Relaxed structures: Ba6SSe3Te2

In Ba6SSe3Te2, a fraction x of the Ba atoms was replaced by Sr. Every composition used one cell of 12 atoms with 6 of these sites, and the atoms and the lattice relaxed.

Ba6SSe3Te2 (C2/m), relaxed in r2SCAN+SOC:
{"group": "C2/m", "cell": {"a": 20.815, "b": 4.769, "c": 9.569, "beta": 103.28}, "sites": [["Ba", "4i", 0.003, 0.5, 0.2594], ["Ba", "4i", 0.162, 0, 0.0926], ["Ba", "4i", 0.1634, 0, 0.5714], ["S", "2c", 0, 0, 0.5], ["Se", "2a", 0, 0, 0], ["Se", "4i", 0.1669, 0.5, 0.336], ["Te", "4i", 0.1665, 0.5, 0.8324]]}

Ba5SrSSe3Te2 (Cm), relaxed in PBEsol:
{"group": "Cm", "cell": {"a": 20.306, "b": 4.654, "c": 9.335, "beta": 103.31}, "sites": [["Ba", "2a", 0.0022, 0.5, 0.2581], ["Ba", "2a", 0.1614, 0, 0.0917], ["Ba", "2a", 0.1646, 0, 0.573], ["Ba", "2a", 0.3367, 0.5, 0.4286], ["Ba", "2a", 0.497, 0, 0.7424], ["S", "2a", 0.4997, 0.5, 0.4998], ["Se", "2a", 0.1678, 0.5, 0.3356], ["Se", "2a", 0.3331, 0, 0.6731], ["Se", "2a", 0.4965, 0.5, 0.9974], ["Sr", "2a", 0.3381, 0.5, 0.9076], ["Te", "2a", 0.1701, 0.5, 0.8349], ["Te", "2a", 0.3328, 0, 0.1578]]}

Ba3Sr3SSe3Te2 (Cm), relaxed in PBEsol:
{"group": "Cm", "cell": {"a": 19.978, "b": 4.568, "c": 9.165, "beta": 103.33}, "sites": [["Ba", "2a", 0.002, 0.5, 0.258], ["Ba", "2a", 0.1649, 0, 0.5717], ["Ba", "2a", 0.4969, 0, 0.7414], ["S", "2a", 0.4962, 0.5, 0.4983], ["Se", "2a", 0.1704, 0.5, 0.3279], ["Se", "2a", 0.3323, 0, 0.6642], ["Se", "2a", 0.4997, 0.5, 0.0004], ["Sr", "2a", 0.1623, 0, 0.093], ["Sr", "2a", 0.3361, 0.5, 0.4267], ["Sr", "2a", 0.3386, 0.5, 0.9089], ["Te", "2a", 0.1705, 0.5, 0.844], ["Te", "2a", 0.3301, 0, 0.1655]]}

Ba3Sr3SSe3Te2 (Cm), relaxed in r2SCAN+SOC:
{"group": "Cm", "cell": {"a": 20.272, "b": 4.636, "c": 9.298, "beta": 103.31}, "sites": [["Ba", "2a", 0.0031, 0.5, 0.2584], ["Ba", "2a", 0.3349, 0.5, 0.4284], ["Ba", "2a", 0.498, 0, 0.7422], ["S", "2a", 0.004, 0, 0.5018], ["Se", "2a", 0.0004, 0, 0.9996], ["Se", "2a", 0.1675, 0.5, 0.3357], ["Se", "2a", 0.3298, 0, 0.6725], ["Sr", "2a", 0.1615, 0, 0.0907], ["Sr", "2a", 0.1639, 0, 0.5733], ["Sr", "2a", 0.3376, 0.5, 0.9072], ["Te", "2a", 0.1698, 0.5, 0.8339], ["Te", "2a", 0.3296, 0, 0.1562]]}

BaSr5SSe3Te2 (Cm), relaxed in PBEsol:
{"group": "Cm", "cell": {"a": 19.634, "b": 4.481, "c": 9.003, "beta": 103.28}, "sites": [["Ba", "2a", 0.4969, 0, 0.7393], ["S", "2a", 0.0001, 0, 0.4909], ["Se", "2a", 0.0007, 0, 0.0092], ["Se", "2a", 0.1669, 0.5, 0.3358], ["Se", "2a", 0.3291, 0, 0.6618], ["Sr", "2a", 0.0033, 0.5, 0.2599], ["Sr", "2a", 0.1624, 0, 0.0948], ["Sr", "2a", 0.1629, 0, 0.5697], ["Sr", "2a", 0.3351, 0.5, 0.4269], ["Sr", "2a", 0.3388, 0.5, 0.9088], ["Te", "2a", 0.1704, 0.5, 0.8351], ["Te", "2a", 0.3334, 0, 0.1679]]}

Sr6SSe3Te2 (C2/m), relaxed in r2SCAN+SOC:
{"group": "C2/m", "cell": {"a": 19.685, "b": 4.509, "c": 9.05, "beta": 103.27}, "sites": [["S", "2c", 0, 0, 0.5], ["Se", "2a", 0, 0, 0], ["Se", "4i", 0.1665, 0.5, 0.3359], ["Sr", "4i", 0.003, 0.5, 0.2599], ["Sr", "4i", 0.1615, 0, 0.093], ["Sr", "4i", 0.1627, 0, 0.5706], ["Te", "4i", 0.1667, 0.5, 0.8323]]}
